Relaxed structures: BPO4

One point defect at a time was put into BPO4: B vacancy; P vacancy; O interstitial. The perfect cell has 48 atoms. Its lattice was held, and the atoms relaxed.

A neutral B vacancy in BPO4 (I-4), 48-atom cell, spin-polarized, relaxed in r2SCAN:
{"group": "I-4", "cell": {"a": 8.703, "c": 13.318}, "sites": [["B", "2b", 0, 0, 0.5], ["B", "4f", 0, 0.5, 0.0006], ["B", "8g", 0.2466, 0.2471, 0.7519], ["O", "8g", 0.0676, 0.378, 0.9389], ["O", "8g", 0.0684, 0.8794, 0.4379], ["O", "8g", 0.0684, 0.3793, 0.4379], ["O", "8g", 0.0918, 0.8776, 0.9327], ["O", "8g", 0.124, 0.1795, 0.8124], ["O", "8g", 0.1257, 0.6836, 0.3084], ["O", "8g", 0.1336, 0.6771, 0.8122], ["O", "8g", 0.1341, 0.1809, 0.3129], ["P", "8g", 0.0018, 0.2492, 0.3744], ["P", "8g", 0.0045, 0.7507, 0.8761]]}

A neutral B vacancy in BPO4 (I-4), 48-atom cell, spin-polarized, relaxed in PBE:
{"group": "I-4", "cell": {"a": 8.872, "c": 13.415}, "sites": [["B", "2b", 0, 0, 0.5], ["B", "4f", 0, 0.5, 0.0002], ["B", "8g", 0.2462, 0.2464, 0.7522], ["O", "8g", 0.0647, 0.3786, 0.9383], ["O", "8g", 0.065, 0.8795, 0.4379], ["O", "8g", 0.0653, 0.3796, 0.4382], ["O", "8g", 0.089, 0.8771, 0.9315], ["O", "8g", 0.1232, 0.1823, 0.8119], ["O", "8g", 0.1253, 0.6868, 0.3082], ["O", "8g", 0.1347, 0.6789, 0.8119], ["O", "8g", 0.135, 0.1845, 0.3133], ["P", "8g", 0.0022, 0.2494, 0.3745], ["P", "8g", 0.0053, 0.7504, 0.8758]]}

A neutral P vacancy in BPO4 (I-4), 48-atom cell, spin-polarized, relaxed in PBE (doubtful):
{"group": "I-4", "cell": {"a": 8.872, "c": 13.415}, "sites": [["B", "8g", 0.0056, 0.2504, 0.6235], ["B", "8g", 0.0072, 0.7573, 0.1256], ["O", "8g", 0.0634, 0.1146, 0.0742], ["O", "8g", 0.0637, 0.634, 0.0617], ["O", "8g", 0.064, 0.6317, 0.5619], ["O", "8g", 0.0709, 0.1279, 0.5629], ["O", "8g", 0.1112, 0.8171, 0.6875], ["O", "8g", 0.1152, 0.3087, 0.1883], ["O", "8g", 0.1259, 0.3216, 0.6827], ["O", "8g", 0.1309, 0.8149, 0.1869], ["P", "2b", 0, 0, 0.5], ["P", "4f", 0, 0.5, 0.0006], ["P", "8g", 0.2416, 0.7528, 0.7505]]}

A neutral O interstitial in BPO4 (I-4), 48-atom cell, relaxed in r2SCAN:
49
Lattice="-6.1538 0 6.1538 -6.1538 0 -6.1538 -6.1538 -6.6589 0" pbc="T T T"
O -11.09 -5.801 -5.687
O -6.542 -0.851 -4.968
O -9.678 -4.118 -4.819
B -7.655 -1.727 -4.642
B -10.839 -4.962 -4.514
O -8.842 -0.942 -4.334
O -7.262 -2.505 -3.467
O -10.52 -5.748 -3.304
P -9.278 -6.578 -2.973
O -14.158 -5.898 -2.709
O -8.067 -5.704 -2.676
O -11.245 -2.497 -2.654
O -6.382 -4.213 -1.93
O -9.664 -0.863 -1.94
O -12.719 -4.271 -1.774
O -3.329 -0.849 -1.771
B -4.469 -1.746 -1.629
B -13.839 -5.155 -1.483
B -7.619 -4.894 -1.542
B -10.828 -1.644 -1.546
O -5.62 -0.863 -1.442
O -8.688 -3.946 -1.235
O -15.021 -4.428 -1.059
O -4.235 -2.589 -0.469
O -13.416 -6.052 -0.378
O -7.348 -5.716 -0.357
O -10.433 -2.424 -0.367
P -5.888 -0.029 -0.201
P -6.158 -6.608 0.017
P -15.373 -3.429 0.046
P -9.155 -3.188 0.005
O -10.953 -5.663 0.128
O -14.127 -2.596 0.37
O -8.003 -2.292 0.48
O -5.794 -1.122 0.94
O -9.505 -4.118 1.172
B -10.669 -4.953 1.4
O -11.861 -4.179 1.746
B -7.853 -1.635 1.78
O -5.889 -4.19 1.918
O -6.784 -0.652 1.875
O -9.043 -0.841 1.986
O -10.394 -5.838 2.531
O -7.6 -2.65 2.839
P -12.183 -3.359 2.999
P -3.074 -0.049 3.001
P -6.292 -3.382 3.161
O -10.918 -2.553 3.342
O -5.791 -0.767 4.936

A neutral O interstitial in BPO4 (I-4), 48-atom cell, relaxed in PBE:
49
Lattice="-6.2731 0 6.2731 -6.2731 0 -6.2731 -6.2731 -6.7074 0" pbc="T T T"
O -11.315 -5.851 -5.778
O -6.684 -0.858 -5.08
O -9.886 -4.146 -4.929
B -7.802 -1.733 -4.725
B -11.043 -5.005 -4.601
O -8.99 -0.939 -4.395
O -7.384 -2.514 -3.545
O -10.694 -5.795 -3.389
P -9.447 -6.635 -3.032
O -14.463 -5.926 -2.739
O -8.225 -5.757 -2.714
O -11.479 -2.515 -2.692
O -6.525 -4.244 -1.983
O -9.871 -0.871 -1.999
O -12.985 -4.297 -1.819
O -3.403 -0.856 -1.815
B -4.555 -1.748 -1.651
B -7.76 -4.939 -1.575
B -11.033 -1.662 -1.58
B -14.115 -5.179 -1.511
O -5.706 -0.85 -1.457
O -8.838 -3.991 -1.246
O -15.298 -4.447 -1.06
O -4.304 -2.595 -0.48
O -13.671 -6.088 -0.41
O -7.464 -5.762 -0.386
O -10.613 -2.453 -0.405
P -6.01 -0.014 -0.207
P -6.269 -6.661 0.018
P -9.332 -3.223 -0.003
P -15.676 -3.444 0.054
O -11.193 -5.688 0.153
O -14.421 -2.61 0.407
O -8.178 -2.319 0.496
O -5.942 -1.134 0.93
O -9.705 -4.152 1.179
B -10.878 -4.984 1.432
O -12.068 -4.197 1.803
B -8.006 -1.661 1.805
O -6.944 -0.661 1.873
O -5.981 -4.234 1.978
O -9.203 -0.867 2.043
O -10.584 -5.882 2.563
O -7.729 -2.683 2.865
P -12.419 -3.376 3.064
P -3.137 -0.043 3.062
P -6.411 -3.411 3.22
O -11.147 -2.566 3.439
O -5.878 -0.78 5.052
